Relaxed structures: Mn2SiS4

In Mn2SiS4, one Si atom in 4 was replaced by Ga or Sb. All runs used one cell of 28 atoms, in which the atoms and the lattice relaxed.

Mn2SiS4 (Pnma), spin-polarized, not the ground state, relaxed in PBEsol (VASP):
{"group": "Pnma", "cell": {"a": 12.486, "b": 7.313, "c": 5.868}, "sites": [["Mn", "4a", 0, 0, 0], ["Mn", "4c", 0.2318, 0.75, 0.49], ["S", "4c", 0.0682, 0.75, 0.7392], ["S", "4c", 0.092, 0.25, 0.7678], ["S", "8d", 0.1678, 0.0207, 0.2514], ["Si", "4c", 0.0894, 0.25, 0.4075]]}

Mn2SiS4 (Pnma), spin-polarized, not the ground state, relaxed in LAK (VASP):
{"group": "Pnma", "cell": {"a": 12.835, "b": 7.523, "c": 5.979}, "sites": [["Mn", "4a", 0, 0, 0], ["Mn", "4c", 0.2302, 0.75, 0.4918], ["S", "4c", 0.0629, 0.75, 0.7357], ["S", "4c", 0.093, 0.25, 0.76], ["S", "8d", 0.166, 0.0269, 0.2564], ["Si", "4c", 0.0903, 0.25, 0.4082]]}

Ga substituting for Si in Mn2SiS4 (Pnma), 1 in 4, spin-polarized, not the ground state, relaxed in PBEsol (VASP):
28
Lattice="0.0045 0 -5.8777 0 -7.2361 0 -12.4842 0 0.0097" pbc="T T T"
Mn -3.273 -5.427 -5.863
Mn -0.022 -7.23 -5.815
Mn -0.022 -3.624 -5.815
Mn -9.147 -1.809 -5.847
Si -7.356 -5.427 -5.349
S -5.383 -5.427 -4.498
S -11.333 -1.809 -4.494
S -2.137 -7.193 -4.435
S -8.313 -7.108 -4.42
S -11.529 -5.427 -4.413
S -8.313 -3.746 -4.42
S -2.137 -3.661 -4.435
S -5.124 -1.809 -4.323
Ga -1.109 -5.427 -3.412
Mn -2.904 -1.809 -3.017
Mn -6.226 -7.227 -2.946
Mn -9.607 -5.427 -2.918
Mn -6.226 -3.627 -2.946
Si -11.373 -1.809 -2.375
S -7.413 -5.427 -1.59
S -10.399 -3.487 -1.468
S -4.141 -3.482 -1.486
S -0.846 -1.809 -1.499
S -10.399 -0.131 -1.468
S -4.141 -0.136 -1.486
S -7.095 -1.809 -1.426
S -1.129 -5.427 -1.194
Si -5.127 -1.809 -0.559

Sb substituting for Si in Mn2SiS4 (Pnma), 1 in 4, spin-polarized, not the ground state, relaxed in PBEsol (VASP):
28
Lattice="0.1786 0 -5.986 0 -7.1852 0 -12.5111 0 0.3855" pbc="T T T"
Mn -3.268 -5.389 -5.61
Si -7.208 -5.389 -5.25
S -11.116 -5.389 -4.665
S -11.267 -1.796 -4.36
S -8.159 -7.084 -4.328
S -1.935 -7.137 -4.32
S -5.273 -5.389 -4.282
S -8.159 -3.694 -4.328
S -1.935 -3.64 -4.32
S -5.001 -1.796 -4.183
Sb -0.524 -5.389 -3.225
Mn -9.458 -5.389 -2.855
Mn -2.877 -1.796 -2.9
Mn -6.173 -3.58 -2.748
Mn -6.173 -0.012 -2.748
Si -11.343 -1.796 -2.224
S -0.768 -1.796 -1.595
S -7.366 -5.389 -1.39
S -10.418 -3.501 -1.355
S -10.418 -0.091 -1.355
S -4.149 -3.467 -1.236
S -7.107 -1.796 -1.233
S -4.149 -0.125 -1.236
S -1.505 -5.389 -0.898
Si -5.146 -1.796 -0.334
Mn -0.107 -7.17 -0.009
Mn -0.107 -3.608 -0.009
Mn -9.214 -1.796 0.188

Sb substituting for Si in Mn2SiS4 (Pnma), 1 in 4, spin-polarized, not the ground state, relaxed in LAK (VASP):
28
Lattice="0.0945 0 -6.1063 0 -7.4967 0 -12.94 0 0.2045" pbc="T T T"
Mn -3.489 -5.623 -5.906
Si -7.551 -5.623 -5.451
S -11.719 -5.623 -4.66
S -2.116 -7.424 -4.503
S -8.502 -7.314 -4.536
S -5.608 -5.623 -4.519
S -8.502 -3.931 -4.536
S -2.116 -3.821 -4.503
S -11.665 -1.874 -4.493
S -5.231 -1.874 -4.442
Sb -0.889 -5.623 -3.413
Mn -9.853 -5.623 -2.953
Mn -2.994 -1.874 -3.012
Mn -6.437 -3.734 -2.934
Mn -6.437 -0.014 -2.934
Si -11.73 -1.874 -2.376
S -0.751 -1.874 -1.67
S -7.648 -5.623 -1.46
S -10.794 -3.568 -1.478
S -10.794 -0.181 -1.478
S -4.344 -3.547 -1.366
S -4.344 -0.202 -1.366
S -7.287 -1.874 -1.345
S -1.43 -5.623 -1.018
Si -5.324 -1.874 -0.456
Mn -9.451 -1.874 0.125
Mn -12.933 -3.728 0.185
Mn -12.933 -0.021 0.185
